Relaxed structures: MoRuCoSi3

In MoRuCoSi3, a fraction x of the Co atoms was replaced by Ir. Every composition used one cell of 12 atoms with 2 of these sites, and the atoms and the lattice relaxed.

MoRuCoSi3 (Pmm2), relaxed in BEEF-vdW (VASP):
{"group": "Pmm2", "cell": {"a": 3.878, "b": 3.983, "c": 5.752}, "sites": [["Co", "1a", 0, 0, 0.0003], ["Mo", "1c", 0.5, 0, 0.245], ["Ru", "1d", 0.5, 0.5, 0.498], ["Si", "1b", 0, 0.5, 0.2255], ["Si", "1b", 0, 0.5, 0.7685], ["Si", "1c", 0.5, 0, 0.7628]]}

MoRuCoSi3 (Pmm2), relaxed in HSE06 (our DFT code):
{"group": "Pmm2", "cell": {"a": 3.827, "b": 3.948, "c": 5.687}, "sites": [["Co", "1a", 0, 0, 0.0026], ["Mo", "1c", 0.5, 0, 0.2463], ["Ru", "1d", 0.5, 0.5, 0.4948], ["Si", "1b", 0, 0.5, 0.2248], ["Si", "1b", 0, 0.5, 0.7707], ["Si", "1c", 0.5, 0, 0.7608]]}

MoRuCoSi3 (Pmm2), relaxed in HISS (our DFT code):
{"group": "Pmm2", "cell": {"a": 3.802, "b": 3.939, "c": 5.67}, "sites": [["Co", "1c", 0.5, 0, 0.003], ["Mo", "1a", 0, 0, 0.2471], ["Ru", "1b", 0, 0.5, 0.4938], ["Si", "1a", 0, 0, 0.7596], ["Si", "1d", 0.5, 0.5, 0.2231], ["Si", "1d", 0.5, 0.5, 0.7733]]}

Mo2Ru2CoIrSi6 (Fmm2), relaxed in PBEsol (our DFT code):
{"group": "Fmm2", "cell": {"a": 7.931, "b": 7.998, "c": 11.342}, "sites": [["Co", "4a", 0, 0, 0.494], ["Ir", "4a", 0, 0, 0.0068], ["Mo", "8d", 0.2442, 0, 0.3755], ["Ru", "8b", 0.25, 0.25, 0.2513], ["Si", "8c", 0, 0.2368, 0.6207], ["Si", "8c", 0, 0.2455, 0.3807], ["Si", "8d", 0.234, 0, 0.6213]]}

Mo2Ru2CoIrSi6 (Fmm2), relaxed in BEEF-vdW (VASP):
{"group": "Fmm2", "cell": {"a": 7.998, "b": 8.099, "c": 11.432}, "sites": [["Co", "4a", 0, 0, 0.4934], ["Ir", "4a", 0, 0, 0.0087], ["Mo", "8d", 0.2449, 0, 0.3752], ["Ru", "8b", 0.25, 0.25, 0.251], ["Si", "8c", 0, 0.2352, 0.6196], ["Si", "8c", 0, 0.2459, 0.3815], ["Si", "8d", 0.2322, 0, 0.6216]]}

Mo2Ru2CoIrSi6 (Fmm2), relaxed in HSE06 (our DFT code):
{"group": "Fmm2", "cell": {"a": 7.868, "b": 8.015, "c": 11.374}, "sites": [["Co", "4a", 0, 0, 0.4933], ["Ir", "4a", 0, 0, 0.0059], ["Mo", "8d", 0.2443, 0, 0.3747], ["Ru", "8b", 0.25, 0.25, 0.253], ["Si", "8c", 0, 0.236, 0.6182], ["Si", "8c", 0, 0.2456, 0.382], ["Si", "8d", 0.234, 0, 0.6226]]}

Mo2Ru2CoIrSi6 (Fmm2), relaxed in HISS (our DFT code):
{"group": "Fmm2", "cell": {"a": 7.801, "b": 8.021, "c": 11.341}, "sites": [["Co", "4a", 0, 0, 0.4929], ["Ir", "4a", 0, 0, 0.0057], ["Mo", "8d", 0.2444, 0, 0.374], ["Ru", "8b", 0.25, 0.25, 0.2538], ["Si", "8c", 0, 0.235, 0.6159], ["Si", "8c", 0, 0.2456, 0.3832], ["Si", "8d", 0.2336, 0, 0.6238]]}

MoRuIrSi3 (Pmm2), relaxed in r2SCAN (our DFT code):
{"group": "Pmm2", "cell": {"a": 4.02, "b": 4.075, "c": 5.784}, "sites": [["Ir", "1a", 0, 0, 0.9998], ["Mo", "1b", 0, 0.5, 0.7459], ["Ru", "1d", 0.5, 0.5, 0.5033], ["Si", "1b", 0, 0.5, 0.2482], ["Si", "1c", 0.5, 0, 0.2557], ["Si", "1c", 0.5, 0, 0.747]]}

MoRuIrSi3 (Pmm2), relaxed in PBEsol (our DFT code):
{"group": "Pmm2", "cell": {"a": 4.006, "b": 4.061, "c": 5.768}, "sites": [["Ir", "1a", 0, 0, 0.0001], ["Mo", "1b", 0, 0.5, 0.7462], ["Ru", "1d", 0.5, 0.5, 0.5027], ["Si", "1b", 0, 0.5, 0.2484], ["Si", "1c", 0.5, 0, 0.256], ["Si", "1c", 0.5, 0, 0.7466]]}

MoRuIrSi3 (Pmm2), relaxed in BEEF-vdW (VASP):
{"group": "Pmm2", "cell": {"a": 4.047, "b": 4.1, "c": 5.82}, "sites": [["Ir", "1a", 0, 0, 0.0009], ["Mo", "1b", 0, 0.5, 0.746], ["Ru", "1d", 0.5, 0.5, 0.502], ["Si", "1b", 0, 0.5, 0.2484], ["Si", "1c", 0.5, 0, 0.2559], ["Si", "1c", 0.5, 0, 0.7468]]}

MoRuIrSi3 (Pmm2), relaxed in HISS (our DFT code):
{"group": "Pmm2", "cell": {"a": 3.982, "b": 4.041, "c": 5.76}, "sites": [["Ir", "1a", 0, 0, 0.9976], ["Mo", "1b", 0, 0.5, 0.7453], ["Ru", "1d", 0.5, 0.5, 0.5059], ["Si", "1b", 0, 0.5, 0.2483], ["Si", "1c", 0.5, 0, 0.2566], ["Si", "1c", 0.5, 0, 0.7462]]}
